Orthorhombic YNi4GeSi from first principles

The starting structure is that of YRh4Ge2 (Pnma), with Rh replaced by Ni, and the Ge on one of its sites replaced by Si.

Method
VASP relaxed the atoms and the lattice in PBE, with PBE PAW potentials (Si, Ni_pv, Ge_d, Y_sv), a 520 eV cutoff, Gaussian smearing of 0.1 eV and 3×7×3 k-points along the computed cell's own vectors. The spins are collinear and spin–orbit coupling is left out, so no moment has an orbital part. An atom's moment is the part within a sphere round it, so the atoms' moments needn't add up to the cell's.

Computing times, on virtual CPUs of a shared server
Method | k-points | Work | Runs | Total CPU time
PBE (VASP) | 3×7×3 | 1 cell of 28 atoms, relaxed | 2 | 3 h
A total includes any relaxation, mostly from another method's geometry, and further runs for band edges, spin states, other properties or references, whose cells and meshes can differ.

The PBE formation energy is against the pure elements, each relaxed by the same method, and has no fitted corrections. In a test on known compounds, such values lay typically 0.05 eV per atom from measured enthalpies, and over 0.18 in one case of ten. It doesn't show whether the crystal is stable against other compounds.

Structure
The crystal is orthorhombic, Pnma (No. 62), with a = 11.263 Å, b = 3.973 Å, c = 8.608 Å. These and the sites are of the conventional cell, and the computed one has 28 atoms.

Element | Site | Position | Spin moment in PBE (μB)
Si | 4c | 0.1342, 1/4, 0.0782 | 0.00
Ni | 4c | 0.0138, 3/4, 0.1098 | 0.00
Ni | 4c | 0.2305, 3/4, 0.1395 | 0.00
Ni | 4c | 0.0598, 1/4, 0.3295 | 0.00
Ni | 4c | 0.1572, 3/4, 0.4898 | 0.00
Ge | 4c | 0.0582, 1/4, 0.6171 | 0.00
Y | 4c | 0.3255, 1/4, 0.3302 | 0.00

Results
Property | Method and value
Net spin moment of the 28-atom cell | PBE gives 0.00 μB
Formation energy | PBE gives −0.550 eV/atom
Volume | PBE gives 13.76 Å³ per atom

In PBE the state given has no atom with a moment of 0.1 μB or more, and no gap or one of under 0.1 eV. Its spins started with sizes of 1.5 μB on Ni. The crystal was relaxed from a start with parallel spins. No antiparallel start was tried, and one might keep its moments. The relaxation kept the symmetry of the atoms and their starting spins. Any distortions of under 0.02 Å were then averaged out.